Orthorhombic Gd3Zn4Ge4 from first principles

The starting structure is that of Li4Sm3Ge4 (Immm), with Sm replaced by Gd, and Li replaced by Zn.

Method
VASP relaxed the atoms and the lattice in PBE+U, with PBE PAW potentials (Zn, Ge_d, Gd), a 520 eV cutoff, Gaussian smearing of 0.1 eV, U = 6 eV on Gd f and 6×6×6 k-points along the computed cell's own vectors. The spins are collinear and spin–orbit coupling is left out, so no moment has an orbital part. An atom's moment is the part within a sphere round it, so the atoms' moments needn't add up to the cell's. In a test, a search of spin orders like the one below ended with antiparallel spins for three in four known antiferromagnets, and with parallel ones for seven in eight ferromagnets.

Computing times, on virtual CPUs of a shared server
Method | k-points | Work | Runs | Total CPU time
PBE+U (VASP) | 6×6×6 | 1 cell of 11 atoms, relaxed | 8 | 47 h
A total includes any relaxation, mostly from another method's geometry, and further runs for band edges, spin states, other properties or references, whose cells and meshes can differ.

A machine-learned potential finds that the relaxed structure, once disturbed, distorts and gains about 10 meV per atom or more. The PBE+U formation energy is against the pure elements, each relaxed by the same method, and has no fitted corrections. In a test on known compounds, such values lay typically 0.05 eV per atom from measured enthalpies, and over 0.18 in one case of ten. It doesn't show whether the crystal is stable against other compounds.

Structure
The crystal is orthorhombic (Immm). Its 11-atom cell in fractional coordinates:
a, b, c = 4.334, 6.921, 8.363 Å; α, β, γ = 114.44°, 105.02°, 90°
Zn 0.3359 0.6461 0.6718
Zn 0.6641 0.3539 0.3282
Zn 0.6641 0.9742 0.3282
Zn 0.3359 0.0258 0.6718
Ge 0.5 0.6896 0
Ge 0.5 0.3104 0
Ge 0.2151 0.2151 0.4302
Ge 0.7849 0.7849 0.5698
Gd 0 0 0
Gd 0.8744 0.3744 0.7488
Gd 0.1256 0.6256 0.2512

Spin moments in μB, in the same order of atoms:
PBE+U: 0.01 0.01 0.01 0.01 −0.03 −0.03 −0.02 −0.02 6.96 6.97 6.97

Results
Property | Method and value
Net spin moment of the 11-atom cell | PBE+U gives 22.06 μB
Formation energy | PBE+U gives −0.475 eV/atom
Volume | PBE+U gives 19.90 Å³ per atom

In PBE+U the state given has parallel spins, and no gap or one of under 0.1 eV. Its spins started with sizes of 7 μB on Gd. The crystal was first relaxed from a start with parallel spins, and two other patterns of signs were then tried at that geometry. The first state is the one given. The nearest other had antiparallel spins that cancel, and lay 7 meV per atom of Gd above it. So small a difference leaves the true order open. The relaxation kept the symmetry of the atoms and their starting spins. Any distortions of under 0.02 Å were then averaged out.